Crystal record: Lu6As2Sb3Bi (C2/m)

Lu6As2Sb3Bi was modelled from Y6As2Sb3Bi (C2/m) by replacing Y by Lu.

r2SCAN: meta-GGA DFT (VASP), gave the structure
PBEsol: plane-wave DFT (VASP), relaxed for itself
MACE-MPA-0: machine-learned potential, relaxed for itself

Computing times, on virtual CPUs of a shared Intel Xeon server
Method | k-points | One run
r2SCAN (VASP) | 7×4×7 | not given
r2SCAN (GPAW) | 7×4×7 | 50 min on 8 CPUs
PBEsol (VASP) | 7×4×7 | not given
MACE-MPA-0 | n/a | under 1 s on 1 CPU
One run is the wall time to compute the 12-atom cell from scratch, at fixed geometry with those k-points, plus any analysis of its bands, orbitals and charges, which differs between methods.

The density of states is a broadened average over interpolated bands, and can be 20% or more from the value at the Fermi level itself.

Formation energy (eV/atom): r2SCAN gives −1.301, PBEsol gives −1.094, MACE-MPA-0 gives −1.096
Volume per atom (Å³): r2SCAN gives 26.64, PBEsol gives 25.64, MACE-MPA-0 gives 26.67
Bulk modulus (GPa): MACE-MPA-0 gives 67
Density of states within 0.4 eV of E_F (states/eV per atom): r2SCAN gives 0.12, PBEsol gives 0.16

It has no band gap in r2SCAN, and the states at the Fermi level are mainly Lu d and Sb p.

At 0 K, MACE-MPA-0 finds no imaginary vibration in a supercell of 24 atoms.

Monoclinic, C2/m (No. 12), with a = 18.399 Å, b = 4.215 Å, c = 8.472 Å, β = 103.3°
As 4i (0.3317, 0, 0.664)
Lu 4i (0.1712, 0, 0.099), 4i (0.1717, 0, 0.574), 4i (0.5069, 0, 0.258)
Sb 2c (0, 0, 1/2), 4i (0.3365, 0, 0.168)
Bi 2a (0, 0, 0)